Relaxed structures: ZrTaSnS6

In ZrTaSnS6, every S atom was replaced by Se or Te. Each began in the structure of ZrTaSnS6, and the atoms and the lattice relaxed within its symmetry.

ZrTaSnS6 (Cm), relaxed in optPBE-vdW (VASP):
{"group": "Cm", "cell": {"a": 19.326, "b": 3.599, "c": 5.97, "beta": 90.59}, "sites": [["S", "2a", 0.0515, 0.5, 0.7514], ["S", "2a", 0.1067, 0, 0.2485], ["S", "2a", 0.2173, 0, 0.7486], ["S", "2a", 0.273, 0.5, 0.2524], ["S", "2a", 0.3979, 0.5, 0.7622], ["S", "2a", 0.4526, 0, 0.2377], ["Sn", "2a", 0.3321, 0, 0.0035], ["Ta", "2a", 0.0044, 0, 0.9995], ["Zr", "2a", 0.1644, 0.5, 0.9961]]}

ZrTaSnS6 (Cm), relaxed in optB88-vdW (CP2K):
{"group": "Cm", "cell": {"a": 19.39, "b": 3.6, "c": 5.79, "beta": 90.51}, "sites": [["S", "2a", 0.046, 0.5, 0.7554], ["S", "2a", 0.0999, 0, 0.2469], ["S", "2a", 0.2281, 0, 0.7387], ["S", "2a", 0.2842, 0.5, 0.2599], ["S", "2a", 0.3937, 0.5, 0.7452], ["S", "2a", 0.4486, 0, 0.2532], ["Sn", "2a", 0.1681, 0.5, 0.9977], ["Ta", "2a", 0.4957, 0.5, 0.9999], ["Zr", "2a", 0.3356, 0, 0.0031]]}

ZrTaSnSe6 (Cm), relaxed in rVV10 (our DFT code):
{"group": "Cm", "cell": {"a": 20.296, "b": 3.75, "c": 6.109, "beta": 90.62}, "sites": [["Se", "2a", 0.0471, 0.5, 0.7495], ["Se", "2a", 0.0995, 0, 0.254], ["Se", "2a", 0.2286, 0, 0.7326], ["Se", "2a", 0.2848, 0.5, 0.2672], ["Se", "2a", 0.3923, 0.5, 0.735], ["Se", "2a", 0.448, 0, 0.2614], ["Sn", "2a", 0.1692, 0.5, 0.0017], ["Ta", "2a", 0.4947, 0.5, 0.9971], ["Zr", "2a", 0.3358, 0, 0.0016]]}

ZrTaSnSe6 (Cm), relaxed in optPBE-vdW (VASP):
{"group": "Cm", "cell": {"a": 20.182, "b": 3.737, "c": 6.292, "beta": 90.65}, "sites": [["Se", "2a", 0.0472, 0.5, 0.7574], ["Se", "2a", 0.1003, 0, 0.2447], ["Se", "2a", 0.2285, 0, 0.7412], ["Se", "2a", 0.2844, 0.5, 0.2593], ["Se", "2a", 0.3922, 0.5, 0.7429], ["Se", "2a", 0.4482, 0, 0.254], ["Sn", "2a", 0.1689, 0.5, 0.0008], ["Ta", "2a", 0.4945, 0.5, 0.9972], ["Zr", "2a", 0.3357, 0, 0.0025]]}

ZrTaSnTe6 (Cm), relaxed in rVV10 (our DFT code):
{"group": "Cm", "cell": {"a": 21.965, "b": 3.939, "c": 6.597, "beta": 92.25}, "sites": [["Sn", "2a", 0.1704, 0.5, 0.992], ["Ta", "2a", 0.4941, 0.5, 0.0101], ["Te", "2a", 0.0448, 0.5, 0.7534], ["Te", "2a", 0.0974, 0, 0.2646], ["Te", "2a", 0.2306, 0, 0.7179], ["Te", "2a", 0.2873, 0.5, 0.2674], ["Te", "2a", 0.3919, 0.5, 0.727], ["Te", "2a", 0.4468, 0, 0.2734], ["Zr", "2a", 0.3368, 0, 0.9941]]}

ZrTaSnTe6 (Cm), relaxed in optPBE-vdW (VASP):
{"group": "Cm", "cell": {"a": 21.857, "b": 3.925, "c": 6.727, "beta": 92.1}, "sites": [["Sn", "2a", 0.1705, 0.5, 0.9924], ["Ta", "2a", 0.4934, 0.5, 0.0086], ["Te", "2a", 0.0449, 0.5, 0.759], ["Te", "2a", 0.0974, 0, 0.2559], ["Te", "2a", 0.231, 0, 0.7251], ["Te", "2a", 0.2871, 0.5, 0.2628], ["Te", "2a", 0.3918, 0.5, 0.7318], ["Te", "2a", 0.4469, 0, 0.2686], ["Zr", "2a", 0.3371, 0, 0.9957]]}

ZrTaSnTe6 (Cm), relaxed in optB88-vdW (CP2K):
{"group": "Cm", "cell": {"a": 22.055, "b": 3.951, "c": 6.688, "beta": 92.28}, "sites": [["Sn", "2a", 0.3288, 0, 0.0103], ["Ta", "2a", 0.0046, 0, 0.987], ["Te", "2a", 0.054, 0.5, 0.734], ["Te", "2a", 0.1077, 0, 0.2653], ["Te", "2a", 0.2117, 0, 0.7373], ["Te", "2a", 0.2689, 0.5, 0.2817], ["Te", "2a", 0.4037, 0.5, 0.7355], ["Te", "2a", 0.4564, 0, 0.241], ["Zr", "2a", 0.1643, 0.5, 0.0079]]}

ZrTaSnSe6 (Cm), held on the lattice of ZrTaSnS6, relaxed in r2SCAN+rVV10 (our DFT code):
{"group": "Cm", "cell": {"a": 19.033, "b": 3.561, "c": 5.856, "beta": 90.5}, "sites": [["Se", "2a", 0.0505, 0.5, 0.7381], ["Se", "2a", 0.1033, 0, 0.2639], ["Se", "2a", 0.2252, 0, 0.7242], ["Se", "2a", 0.282, 0.5, 0.2795], ["Se", "2a", 0.3917, 0.5, 0.7173], ["Se", "2a", 0.4484, 0, 0.2757], ["Sn", "2a", 0.1689, 0.5, 0.0038], ["Ta", "2a", 0.4937, 0.5, 0.9975], ["Zr", "2a", 0.3364, 0, 0.9999]]}

ZrTaSnSe6 (Cm), held on the lattice of ZrTaSnS6, relaxed in rVV10 (our DFT code):
{"group": "Cm", "cell": {"a": 19.439, "b": 3.612, "c": 5.799, "beta": 90.48}, "sites": [["Se", "2a", 0.0495, 0.5, 0.7331], ["Se", "2a", 0.101, 0, 0.2724], ["Se", "2a", 0.2271, 0, 0.716], ["Se", "2a", 0.2836, 0.5, 0.2839], ["Se", "2a", 0.3917, 0.5, 0.7124], ["Se", "2a", 0.4477, 0, 0.2813], ["Sn", "2a", 0.1693, 0.5, 0.0045], ["Ta", "2a", 0.4934, 0.5, 0.9979], ["Zr", "2a", 0.3368, 0, 0.9986]]}

ZrTaSnSe6 (Cm), held on the lattice of ZrTaSnS6, relaxed in optPBE-vdW (VASP):
{"group": "Cm", "cell": {"a": 19.326, "b": 3.599, "c": 5.967, "beta": 90.6}, "sites": [["Se", "2a", 0.0495, 0.5, 0.7399], ["Se", "2a", 0.1017, 0, 0.2646], ["Se", "2a", 0.2268, 0, 0.7226], ["Se", "2a", 0.2835, 0.5, 0.2781], ["Se", "2a", 0.3915, 0.5, 0.719], ["Se", "2a", 0.4479, 0, 0.2749], ["Sn", "2a", 0.1692, 0.5, 0.0038], ["Ta", "2a", 0.4933, 0.5, 0.998], ["Zr", "2a", 0.3365, 0, 0.9991]]}
